Relaxed structures: AgIn2F7

A uniaxial stress strained AgIn2F7 along [0001]. Positive strain is tensile. Indices refer to the conventional cell of the ordered crystal (R-3m). The atoms and the rest of the lattice relaxed, so that the only stress is the imposed one.

AgIn2F7 (R-3m), unstable to distortion according to a learned potential, relaxed in HSE06 (VASP):
{"group": "R-3m", "cell": {"a": 3.826, "c": 32.134}, "sites": [["Ag", "3a", 0, 0, 0], ["F", "3b", 0, 0, 0.5], ["F", "6c", 0, 0, 0.0874], ["F", "6c", 0, 0, 0.2164], ["F", "6c", 0, 0, 0.3718], ["In", "6c", 0, 0, 0.4357]]}

AgIn2F7 (R-3m), unstable to distortion according to a learned potential, relaxed in PBEsol (Quantum ESPRESSO):
{"group": "R-3m", "cell": {"a": 3.806, "c": 31.609}, "sites": [["Ag", "3a", 0, 0, 0], ["F", "3b", 0, 0, 0.5], ["F", "6c", 0, 0, 0.0859], ["F", "6c", 0, 0, 0.2165], ["F", "6c", 0, 0, 0.37], ["In", "6c", 0, 0, 0.4348]]}

AgIn2F7 (R-3m), -0.75% uniaxial strain along [0001], relaxed in HSE06 (VASP):
{"group": "R-3m", "cell": {"a": 3.833, "c": 31.895}, "sites": [["Ag", "3a", 0, 0, 0], ["F", "3b", 0, 0, 0.5], ["F", "6c", 0, 0, 0.0872], ["F", "6c", 0, 0, 0.2167], ["F", "6c", 0, 0, 0.3712], ["In", "6c", 0, 0, 0.4354]]}

AgIn2F7 (R-3m), -0.75% uniaxial strain along [0001], relaxed in PBEsol (Quantum ESPRESSO):
{"group": "R-3m", "cell": {"a": 3.814, "c": 31.372}, "sites": [["Ag", "3a", 0, 0, 0], ["F", "3b", 0, 0, 0.5], ["F", "6c", 0, 0, 0.0857], ["F", "6c", 0, 0, 0.2168], ["F", "6c", 0, 0, 0.3694], ["In", "6c", 0, 0, 0.4346]]}

AgIn2F7 (R-3m), -0.75% uniaxial strain along [0001], relaxed in r2SCAN (VASP):
{"group": "R-3m", "cell": {"a": 3.82, "c": 31.543}, "sites": [["Ag", "3a", 0, 0, 0], ["F", "3b", 0, 0, 0.5], ["F", "6c", 0, 0, 0.0859], ["F", "6c", 0, 0, 0.2168], ["F", "6c", 0, 0, 0.3696], ["In", "6c", 0, 0, 0.4346]]}

AgIn2F7 (R-3m), -1.5% uniaxial strain along [0001], relaxed in HSE06 (VASP):
{"group": "R-3m", "cell": {"a": 3.84, "c": 31.654}, "sites": [["Ag", "3a", 0, 0, 0], ["F", "3b", 0, 0, 0.5], ["F", "6c", 0, 0, 0.087], ["F", "6c", 0, 0, 0.217], ["F", "6c", 0, 0, 0.3706], ["In", "6c", 0, 0, 0.4351]]}

AgIn2F7 (R-3m), -1.5% uniaxial strain along [0001], relaxed in PBEsol (Quantum ESPRESSO):
{"group": "R-3m", "cell": {"a": 3.822, "c": 31.135}, "sites": [["Ag", "3a", 0, 0, 0], ["F", "3b", 0, 0, 0.5], ["F", "6c", 0, 0, 0.0856], ["F", "6c", 0, 0, 0.2172], ["F", "6c", 0, 0, 0.3688], ["In", "6c", 0, 0, 0.4343]]}

AgIn2F7 (R-3m), -1.5% uniaxial strain along [0001], relaxed in r2SCAN (VASP):
{"group": "R-3m", "cell": {"a": 3.828, "c": 31.305}, "sites": [["Ag", "3a", 0, 0, 0], ["F", "3b", 0, 0, 0.5], ["F", "6c", 0, 0, 0.0857], ["F", "6c", 0, 0, 0.2171], ["F", "6c", 0, 0, 0.369], ["In", "6c", 0, 0, 0.4343]]}

AgIn2F7 (R-3m), -2.25% uniaxial strain along [0001], relaxed in HSE06 (VASP):
{"group": "R-3m", "cell": {"a": 3.846, "c": 31.413}, "sites": [["Ag", "3a", 0, 0, 0], ["F", "3b", 0, 0, 0.5], ["F", "6c", 0, 0, 0.0868], ["F", "6c", 0, 0, 0.2173], ["F", "6c", 0, 0, 0.37], ["In", "6c", 0, 0, 0.4348]]}

AgIn2F7 (R-3m), -2.25% uniaxial strain along [0001], relaxed in PBEsol (Quantum ESPRESSO):
{"group": "R-3m", "cell": {"a": 3.83, "c": 30.897}, "sites": [["Ag", "3a", 0, 0, 0], ["F", "3b", 0, 0, 0.5], ["F", "6c", 0, 0, 0.0855], ["F", "6c", 0, 0, 0.2175], ["F", "6c", 0, 0, 0.3682], ["In", "6c", 0, 0, 0.434]]}

AgIn2F7 (R-3m), -2.25% uniaxial strain along [0001], relaxed in r2SCAN (VASP):
{"group": "R-3m", "cell": {"a": 3.836, "c": 31.066}, "sites": [["Ag", "3a", 0, 0, 0], ["F", "3b", 0, 0, 0.5], ["F", "6c", 0, 0, 0.0856], ["F", "6c", 0, 0, 0.2175], ["F", "6c", 0, 0, 0.3684], ["In", "6c", 0, 0, 0.4341]]}

AgIn2F7 (R-3m), -2.25% uniaxial strain along [0001], other dimensions held, relaxed in HSE06 (VASP):
{"group": "R-3m", "cell": {"a": 3.826, "c": 31.413}, "sites": [["Ag", "3a", 0, 0, 0], ["F", "3b", 0, 0, 0.5], ["F", "6c", 0, 0, 0.0865], ["F", "6c", 0, 0, 0.2169], ["F", "6c", 0, 0, 0.37], ["In", "6c", 0, 0, 0.4348]]}

AgIn2F7 (R-3m), -2.25% uniaxial strain along [0001], other dimensions held, relaxed in PBEsol (Quantum ESPRESSO):
{"group": "R-3m", "cell": {"a": 3.806, "c": 30.897}, "sites": [["Ag", "3a", 0, 0, 0], ["F", "3b", 0, 0, 0.5], ["F", "6c", 0, 0, 0.0852], ["F", "6c", 0, 0, 0.217], ["F", "6c", 0, 0, 0.3683], ["In", "6c", 0, 0, 0.434]]}

AgIn2F7 (R-3m), -2.25% uniaxial strain along [0001], other dimensions held, relaxed in r2SCAN (VASP):
{"group": "R-3m", "cell": {"a": 3.812, "c": 31.066}, "sites": [["Ag", "3a", 0, 0, 0], ["F", "3b", 0, 0, 0.5], ["F", "6c", 0, 0, 0.0854], ["F", "6c", 0, 0, 0.2169], ["F", "6c", 0, 0, 0.3685], ["In", "6c", 0, 0, 0.4341]]}
